Computed properties of NaCd2AlSe3S (Cm)

NaCd2AlSe3S was built from NaCd2GaS4 (I-42m) by replacing 75% of the S by Se in an ordered pattern, then replacing Ga by Al.

Method
We optimised the atoms and lattice with plane-wave r2SCAN in our DFT code, keeping the symmetry. We then ran the hybrid HSE06 (VASP) on the result. For comparison we relaxed it with PBEsol (our DFT code).

Computing times, on virtual CPUs of a shared AMD EPYC server
Method | k-points | One run
r2SCAN (our DFT code) | 5×5×6 | 2.3 min on 1 CPU
PBEsol (our DFT code) | 5×5×6 | 74 s on 1 CPU
r2SCAN+rVV10 (our DFT code) | 5×5×6 | 70 s on 1 CPU
mTASK (VASP) | 5×5×6 | not given
r2SCANh (VASP) | 3×3×3 | not given
HSE06 (VASP) | 3×3×3 | not given
One run is the wall time to compute the 8-atom cell from scratch, at fixed geometry with those k-points, plus any analysis of its bands, orbitals and charges, which differs between methods.

The formation energy's elemental references include the S8 molecule.

Structure
The crystal is monoclinic (Cm). Its primitive cell in extended XYZ format, in Å:
8
Lattice="-3.156 3.0857 5.4244 3.0857 -3.156 5.4244 3.1835 3.1835 -5.4637" pbc="T T T"
Na 3.034 3.034 5.489
Se 1.397 -1.403 4.112
Se 1.756 1.756 1.239
Se -1.403 1.397 4.112
S 1.321 1.321 6.724
Al 0.01 0.01 5.445
Cd 3.149 -0.029 2.654
Cd -0.029 3.149 2.654

Na has 1 S at 2.72 and 3 Se at 2.82 to 2.83 Å; Al has 1 S at 2.25 and 3 Se at 2.39 Å; Cd has 1 S at 2.57 and 3 Se at 2.66 to 2.67 Å.

Stability
At 0 K, r2SCAN finds no imaginary vibration at the zone centre.

Properties
Band gap (eV): r2SCAN gives 1.98, HSE06 gives 2.48, PBEsol gives 1.42
Formation energy (eV/atom): r2SCAN gives −1.019, PBEsol gives −0.809
Volume per atom (Å³): r2SCAN gives 26.65, PBEsol gives 26.18
Mean static permittivity: r2SCAN gives 8.4, PBEsol gives 9.1
Bulk modulus (GPa): PBEsol gives 44
Harmonic-mean electron mass (m_e): r2SCAN gives 0.185, PBEsol gives 0.154

In r2SCAN the valence edge is mainly Se p; the conduction edge is mainly Cd s and Se s. mTASK in the program VASP disagrees on the band gap, giving 3.28 eV.